Relaxed structures: CaMgSi

Biaxial strain was applied to CaMgSi in the (001) plane. Positive strain is tensile. The atoms and the rest of the lattice relaxed, so that the only stress is the imposed one.

CaMgSi (Pnma), -0.75% biaxial strain in the (001) plane, relaxed in PBEsol (VASP):
{"group": "Pnma", "cell": {"a": 7.335, "b": 4.373, "c": 8.266}, "sites": [["Ca", "4c", 0.0195, 0.25, 0.1811], ["Mg", "4c", 0.1448, 0.25, 0.5628], ["Si", "4c", 0.2313, 0.75, 0.3836]]}

CaMgSi (Pnma), -1.5% biaxial strain in the (001) plane, relaxed in PBEsol (VASP):
{"group": "Pnma", "cell": {"a": 7.28, "b": 4.34, "c": 8.306}, "sites": [["Ca", "4c", 0.0201, 0.25, 0.1809], ["Mg", "4c", 0.1445, 0.25, 0.562], ["Si", "4c", 0.2323, 0.75, 0.3826]]}

CaMgSi (Pnma), -2.25% biaxial strain in the (001) plane, relaxed in PBEsol (VASP):
{"group": "Pnma", "cell": {"a": 7.224, "b": 4.307, "c": 8.35}, "sites": [["Ca", "4c", 0.0209, 0.25, 0.1809], ["Mg", "4c", 0.1443, 0.25, 0.5615], ["Si", "4c", 0.2333, 0.75, 0.382]]}

CaMgSi (Pnma), -2.25% biaxial strain in the (001) plane, other dimensions held, relaxed in PBEsol (VASP):
{"group": "Pnma", "cell": {"a": 7.224, "b": 4.307, "c": 8.225}, "sites": [["Ca", "4c", 0.0198, 0.25, 0.1814], ["Mg", "4c", 0.1452, 0.25, 0.5626], ["Si", "4c", 0.2324, 0.75, 0.3829]]}
